Relaxed structures: Y2ScFe9

In Y2ScFe9, every Fe atom was replaced by Ni, Cu, Mo or Ru. Each began in the structure of Y2ScFe9, and the atoms and the lattice relaxed within its symmetry.

Y2ScFe9 (R-3m), spin-polarized, relaxed in PBEsol (VASP):
{"group": "R-3m", "cell": {"a": 4.902, "c": 23.818}, "sites": [["Fe", "3b", 0, 0, 0.5], ["Fe", "6c", 0, 0, 0.3328], ["Fe", "18h", 0.0004, 0.5002, 0.92], ["Sc", "3a", 0, 0, 0], ["Y", "6c", 0, 0, 0.1411]]}

Y2ScCu9 (R-3m), relaxed in PBEsol (VASP):
{"group": "R-3m", "cell": {"a": 4.994, "c": 24.742}, "sites": [["Cu", "3b", 0, 0, 0.5], ["Cu", "6c", 0, 0, 0.3327], ["Cu", "18h", 0.0002, 0.5001, 0.9191], ["Sc", "3a", 0, 0, 0], ["Y", "6c", 0, 0, 0.1383]]}

Y2ScMo9 (R-3m), relaxed in PBEsol (VASP):
{"group": "R-3m", "cell": {"a": 5.474, "c": 25.653}, "sites": [["Mo", "3b", 0, 0, 0.5], ["Mo", "6c", 0, 0, 0.3333], ["Mo", "18h", 0.0024, 0.5012, 0.9184], ["Sc", "3a", 0, 0, 0], ["Y", "6c", 0, 0, 0.1438]]}

Y2ScRu9 (R-3m), spin-polarized, unstable to distortion according to a learned potential, relaxed in PBEsol (VASP):
{"group": "R-3m", "cell": {"a": 5.123, "c": 26.106}, "sites": [["Ru", "3b", 0, 0, 0.5], ["Ru", "6c", 0, 0, 0.3367], ["Ru", "18h", 0.0054, 0.5027, 0.9183], ["Sc", "3a", 0, 0, 0], ["Y", "6c", 0, 0, 0.1396]]}

Y2ScRu9 (R-3m), held on the lattice of Y2ScFe9, spin-polarized, relaxed in r2SCAN (VASP):
{"group": "R-3m", "cell": {"a": 5.122, "c": 24.259}, "sites": [["Ru", "3b", 0, 0, 0.5], ["Ru", "6c", 0, 0, 0.3365], ["Ru", "18h", 0.0107, 0.5054, 0.9167], ["Sc", "3a", 0, 0, 0], ["Y", "6c", 0, 0, 0.1394]]}

Y2ScRu9 (R-3m), held on the lattice of Y2ScFe9, spin-polarized, relaxed in PBEsol (VASP):
{"group": "R-3m", "cell": {"a": 4.902, "c": 23.818}, "sites": [["Ru", "3b", 0, 0, 0.5], ["Ru", "6c", 0, 0, 0.3356], ["Ru", "18h", 0.0079, 0.504, 0.9166], ["Sc", "3a", 0, 0, 0], ["Y", "6c", 0, 0, 0.1407]]}
